BaCa2LaAu (P4/mmm)

This crystal was built from BaCa2LaNi (P4/mmm) by replacing Ni by Au.

How was it computed?
We optimised the atoms and lattice with plane-wave r2SCAN in our DFT code, keeping the symmetry. For comparison we relaxed it with PBEsol (our DFT code).

Computing times, on virtual CPUs of a shared AMD EPYC server
Method | k-points | One run
r2SCAN (our DFT code) | 7×7×8 | 66 s on 1 CPU
PBEsol (our DFT code) | 7×7×8 | 46 s on 1 CPU
MS-B86bl (VASP) | 7×7×8 | not given
r2SCAN+rVV10 (our DFT code) | 7×7×8 | 46 s on 1 CPU
HSE06 (our DFT code) | 6×6×7 | 48 s on 6 CPUs
One run is the wall time to compute the 5-atom cell from scratch, at fixed geometry with those k-points, plus any analysis of its bands, orbitals and charges, which differs between methods.

The plasma energy is the unscreened one, from the bands' slopes on the Fermi surface, which was sampled on a fine grid of its own, and not on the k-mesh. It is not the plasmon's energy, which is shifted by transitions between bands. Among metals that have been measured, Drude fits to optical data mostly come within 10% of such values for simple and noble metals. They are up to about 40% lower for transition metals and their compounds, and lower still for strongly correlated ones. The mean over directions is a root mean square. Spin-orbit coupling can matter with Au: in tests on metals with 5d elements, it lowered the plasma energy by 5% typically and 17% at most. The product ρλ of resistivity and mean free path follows from the Fermi surface alone, which was sampled on a fine grid of its own, and not on the k-mesh. It assumes one mean free path λ for all electrons, and gives neither ρ nor λ by itself. The smaller it is, the less resistivity a thin film's or wire's surfaces add. As a guide to real films it is rough: among metals that have been measured, fits to resistivity against thickness match it for some, and are larger for most, at times tenfold. The mean over directions is a harmonic one. Spin-orbit coupling can matter with Au: in tests on W and Pt, it raised ρλ by 10 to 25%.

Where are the atoms?
The crystal is tetragonal (P4/mmm). Its primitive cell in POSCAR format:
BaCa2LaAu
1.0
5.9643 0 0
0 5.9643 0
0 0 5.8418
Ca Au Ba La
2 1 1 1
Direct
0 0.5 0.5
0.5 0 0.5
0.5 0.5 0.5
0 0 0
0.5 0.5 0

What does the calculation predict?
Property | r2SCAN | PBEsol
Formation energy (eV/atom) | −0.315 | −0.257
Volume per atom (Å³) | 41.56 | 39.66
Drude plasma energy (mean over directions), in eV | 2.53 | 2.53
Resistivity times mean free path, ρλ (mean over directions), in 10⁻¹⁶ Ω m² | 24.2 | 24.2

It has no band gap in r2SCAN. It has none in HSE06 either.

What is known of its stability?
At 0 K, PBEsol finds an imaginary vibration in a supercell of 40 atoms, which may only come from too few k-points.